Relaxed structures: HfZnAl2

In HfZnAl2, one Zn atom in 8 was replaced by Cu, Cd or In. All runs used one cell of 32 atoms, in which the atoms and the lattice relaxed.

HfZnAl2 (P4/mmm), relaxed in r2SCAN:
{"group": "P4/mmm", "cell": {"a": 4.045, "c": 3.995}, "sites": [["Al", "2e", 0, 0.5, 0.5], ["Hf", "1a", 0, 0, 0], ["Zn", "1c", 0.5, 0.5, 0]]}

HfZnAl2 (P4/mmm), relaxed in PBEsol:
{"group": "P4/mmm", "cell": {"a": 4.029, "c": 3.98}, "sites": [["Al", "2e", 0, 0.5, 0.5], ["Hf", "1a", 0, 0, 0], ["Zn", "1c", 0.5, 0.5, 0]]}

HfZnAl2 (P4/mmm), relaxed in HSE06:
{"group": "P4/mmm", "cell": {"a": 4.066, "c": 4.014}, "sites": [["Al", "2e", 0, 0.5, 0.5], ["Hf", "1a", 0, 0, 0], ["Zn", "1c", 0.5, 0.5, 0]]}

Cu substituting for Zn in HfZnAl2 (P4/mmm), 1 in 8, relaxed in r2SCAN:
{"group": "I4/mmm", "cell": {"a": 8.085, "c": 15.932}, "sites": [["Al", "16n", 0, 0.2454, 0.1232], ["Al", "16n", 0, 0.2513, 0.3749], ["Cu", "2a", 0, 0, 0], ["Hf", "8f", 0.25, 0.25, 0.25], ["Hf", "8h", 0.2486, 0.2486, 0.5], ["Zn", "2b", 0, 0, 0.5], ["Zn", "4c", 0, 0.5, 0], ["Zn", "4d", 0, 0.5, 0.25], ["Zn", "4e", 0, 0, 0.2504]]}

Cu substituting for Zn in HfZnAl2 (P4/mmm), 1 in 8, relaxed in PBEsol:
{"group": "I4/mmm", "cell": {"a": 8.055, "c": 15.869}, "sites": [["Al", "16n", 0, 0.2455, 0.3769], ["Al", "16n", 0, 0.2513, 0.1251], ["Cu", "2b", 0, 0, 0.5], ["Hf", "8f", 0.25, 0.25, 0.25], ["Hf", "8h", 0.2486, 0.2486, 0], ["Zn", "2a", 0, 0, 0], ["Zn", "4c", 0, 0.5, 0], ["Zn", "4d", 0, 0.5, 0.25], ["Zn", "4e", 0, 0, 0.2495]]}

Cu substituting for Zn in HfZnAl2 (P4/mmm), 1 in 8, relaxed in HSE06:
{"group": "I4/mmm", "cell": {"a": 8.129, "c": 16.007}, "sites": [["Al", "16n", 0, 0.2455, 0.1232], ["Al", "16n", 0, 0.2513, 0.3749], ["Cu", "2a", 0, 0, 0], ["Hf", "8f", 0.25, 0.25, 0.25], ["Hf", "8h", 0.2486, 0.2486, 0.5], ["Zn", "2b", 0, 0, 0.5], ["Zn", "4c", 0, 0.5, 0], ["Zn", "4d", 0, 0.5, 0.25], ["Zn", "4e", 0, 0, 0.2506]]}

Cd substituting for Zn in HfZnAl2 (P4/mmm), 1 in 8, relaxed in r2SCAN:
{"group": "I4/mmm", "cell": {"a": 8.134, "c": 16.009}, "sites": [["Al", "16n", 0, 0.2493, 0.1257], ["Al", "16n", 0, 0.2551, 0.3744], ["Cd", "2b", 0, 0, 0.5], ["Hf", "8f", 0.25, 0.25, 0.25], ["Hf", "8h", 0.2455, 0.2455, 0], ["Zn", "2a", 0, 0, 0], ["Zn", "4c", 0, 0.5, 0], ["Zn", "4d", 0, 0.5, 0.25], ["Zn", "4e", 0, 0, 0.2514]]}

Cd substituting for Zn in HfZnAl2 (P4/mmm), 1 in 8, relaxed in PBEsol:
{"group": "I4/mmm", "cell": {"a": 8.102, "c": 15.948}, "sites": [["Al", "16n", 0, 0.2492, 0.1258], ["Al", "16n", 0, 0.2548, 0.3744], ["Cd", "2b", 0, 0, 0.5], ["Hf", "8f", 0.25, 0.25, 0.25], ["Hf", "8h", 0.2455, 0.2455, 0], ["Zn", "2a", 0, 0, 0], ["Zn", "4c", 0, 0.5, 0], ["Zn", "4d", 0, 0.5, 0.25], ["Zn", "4e", 0, 0, 0.2514]]}

Cd substituting for Zn in HfZnAl2 (P4/mmm), 1 in 8, relaxed in HSE06:
{"group": "I4/mmm", "cell": {"a": 8.174, "c": 16.086}, "sites": [["Al", "16n", 0, 0.2491, 0.1257], ["Al", "16n", 0, 0.2545, 0.3744], ["Cd", "2b", 0, 0, 0.5], ["Hf", "8f", 0.25, 0.25, 0.25], ["Hf", "8h", 0.2457, 0.2457, 0], ["Zn", "2a", 0, 0, 0], ["Zn", "4c", 0, 0.5, 0], ["Zn", "4d", 0, 0.5, 0.25], ["Zn", "4e", 0, 0, 0.2514]]}

In substituting for Zn in HfZnAl2 (P4/mmm), 1 in 8, relaxed in r2SCAN:
{"group": "I4/mmm", "cell": {"a": 8.135, "c": 16.05}, "sites": [["Al", "16n", 0, 0.2484, 0.1258], ["Al", "16n", 0, 0.2581, 0.3732], ["Hf", "8f", 0.25, 0.25, 0.25], ["Hf", "8h", 0.2466, 0.2466, 0], ["In", "2b", 0, 0, 0.5], ["Zn", "2a", 0, 0, 0], ["Zn", "4c", 0, 0.5, 0], ["Zn", "4d", 0, 0.5, 0.25], ["Zn", "4e", 0, 0, 0.252]]}

In substituting for Zn in HfZnAl2 (P4/mmm), 1 in 8, relaxed in PBEsol:
{"group": "I4/mmm", "cell": {"a": 8.105, "c": 15.989}, "sites": [["Al", "16n", 0, 0.2481, 0.3742], ["Al", "16n", 0, 0.258, 0.1268], ["Hf", "8f", 0.25, 0.25, 0.25], ["Hf", "8h", 0.2466, 0.2466, 0.5], ["In", "2a", 0, 0, 0], ["Zn", "2b", 0, 0, 0.5], ["Zn", "4c", 0, 0.5, 0], ["Zn", "4d", 0, 0.5, 0.25], ["Zn", "4e", 0, 0, 0.2478]]}

In substituting for Zn in HfZnAl2 (P4/mmm), 1 in 8, relaxed in HSE06:
{"group": "I4/mmm", "cell": {"a": 8.172, "c": 16.128}, "sites": [["Al", "16n", 0, 0.2484, 0.1257], ["Al", "16n", 0, 0.2575, 0.3732], ["Hf", "8f", 0.25, 0.25, 0.25], ["Hf", "8h", 0.247, 0.247, 0], ["In", "2b", 0, 0, 0.5], ["Zn", "2a", 0, 0, 0], ["Zn", "4c", 0, 0.5, 0], ["Zn", "4d", 0, 0.5, 0.25], ["Zn", "4e", 0, 0, 0.2521]]}
